Crystal record: Cs6Fe2O5 (C2/m)

The starting structure is Materials Project mp-505147.

Method
VASP relaxed the atoms and the lattice in PBE+U, with PBE PAW potentials (O, Fe_pv, Cs_sv), a 520 eV cutoff, Gaussian smearing of 0.05 eV, U = 5.3 eV on Fe d and 4×4×3 k-points along the computed cell's own vectors. r2SCAN was run once at that geometry, with no U, from the same starting spins. The spins are collinear and spin–orbit coupling is left out, so no moment has an orbital part. An atom's moment is the part within a sphere round it, so the atoms' moments needn't add up to the cell's. In a test, such moments on V to Ni lay typically 0.2 to 0.4 μB from measured ordered moments. In a test, a search of spin orders like the one below ended with antiparallel spins for three in four known antiferromagnets, and with parallel ones for seven in eight ferromagnets.

Computing times, on virtual CPUs of a shared server
Method | k-points | Work | Runs | Total CPU time
PBE+U (VASP) | 4×4×3 | 1 cell of 13 atoms, relaxed | 9 | 4 h
r2SCAN (VASP) | 4×4×3 | 1 cell of 13 atoms, fixed geometry | 1 | 40 min
A total includes any relaxation, mostly from another method's geometry, and further runs for band edges, spin states, other properties or references, whose cells and meshes can differ.

The PBE+U formation energy is against the pure elements, each relaxed by the same method but with no U on Fe. It includes the fitted corrections of Wang et al. (2021) that the Materials Project uses: −0.687 eV for each O and −2.256 eV for each Fe. In a test on known compounds, such values lay typically 0.05 eV per atom from measured enthalpies, and over 0.18 in one case of ten. It doesn't show whether the crystal is stable against other compounds.

Results
Net spin moment of the 13-atom cell: PBE+U gives 0.00 μB, r2SCAN gives 0.00 μB
Formation energy: PBE+U gives −1.433 eV/atom
Volume: PBE+U gives 27.12 Å³ per atom

In PBE+U the state given has antiparallel spins that cancel, and a gap at the computed k-points. Its spins started with sizes of 5 μB on Fe. The crystal was first relaxed from a start with parallel spins, and two other patterns of signs were then tried at that geometry. The lower lay 35 meV per atom of Fe below the first state, so it was relaxed in its turn and is the one given. The first had parallel spins, with a net moment of 8.00 μB for this cell. An order that wasn't tried may lie lower. The relaxation kept the symmetry of the atoms and their starting spins. Any distortions of under 0.02 Å were then averaged out.

Structure
The crystal is monoclinic (C2/m). Its 13-atom cell in JSON:
{"lattice_angstrom": [[3.7716, -6.2915, 0.0021], [3.7716, 6.2915, 0.0021], [-0.6661, 0.0, 7.4273]], "species": ["O", "O", "O", "O", "O", "Fe", "Fe", "Cs", "Cs", "Cs", "Cs", "Cs", "Cs"], "fractional": [[0.0, 0.0, 0.5], [0.4302, 0.1692, 0.7732], [0.8308, 0.5698, 0.2268], [0.5698, 0.8308, 0.2268], [0.1692, 0.4302, 0.7732], [0.8027, 0.8027, 0.3153], [0.1973, 0.1973, 0.6847], [0.6446, 0.6446, 0.8092], [0.3554, 0.3554, 0.1908], [0.7599, 0.2401, 0.5], [0.2401, 0.7599, 0.5], [0.2144, 0.7856, 0.0], [0.7856, 0.2144, 0.0]]}

Spin moments in μB, in the same order of atoms:
PBE+U: 0.00 −0.08 0.08 0.08 −0.08 3.66 −3.66 0.00 0.00 0.00 0.00 0.00 0.00
r2SCAN: 0.00 −0.15 0.15 0.15 −0.15 3.48 −3.48 0.00 0.00 0.00 0.00 0.00 0.00